Crystal record: AgMnO2 (Cmcm)

The starting structure is Materials Project mp-1279432.

PBEsol: plane-wave DFT (VASP), gave the structure
MACE-MPA-0: machine-learned potential, relaxed for itself

Computing times, on virtual CPUs of a shared server
Method | k-points | One run
PBEsol (VASP) | 15×3×15 | 2.8 min on 8 CPUs
MACE-MPA-0 | n/a | under 1 s on 1 CPU
One run is the wall time to compute the 8-atom cell from scratch, at fixed geometry with those k-points, plus any analysis of its bands, orbitals and charges, which differs between methods.

The density of states is a broadened average over interpolated bands, and can be 20% or more from the value at the Fermi level itself. The orbitals' densities at the program's own Fermi level add up to more than the PBEsol density of states. Two such values in three are over 10% too low, and some by half. PBEsol often misses the gap of magnetic compounds like this one. The formation energy's elemental references include antiferromagnetic fcc Mn. The spins were started parallel, and another order may lie lower.

The crystal is orthorhombic (Cmcm). Its primitive cell in POSCAR format:
AgMnO2
1.0
2.8881 0 0
0 0 -12.3667
-1.444 2.7335 0
O Mn Ag
4 2 2
Direct
0.8561 0.0819 0.2123
0.1439 0.9181 0.7877
0.1439 0.5819 0.7877
0.8561 0.4181 0.2123
0.5 0.5 0.5
0.5 0 0.5
0.8669 0.25 0.2338
0.1331 0.75 0.7662

At 0 K, MACE-MPA-0 finds no imaginary vibration in a supercell of 32 atoms.

Property | Method and value
Formation energy (eV/atom) | PBEsol gives −1.132
Spin moment per atom (μB) | PBEsol gives 0.99
Volume per atom (Å³) | PBEsol gives 12.20, MACE-MPA-0 gives 13.43
Bulk modulus (GPa) | MACE-MPA-0 gives 100
Density of states at E_F (states/eV per atom) | PBEsol gives 0.22

It has no band gap in PBEsol, and the states at the Fermi level are mainly Mn d.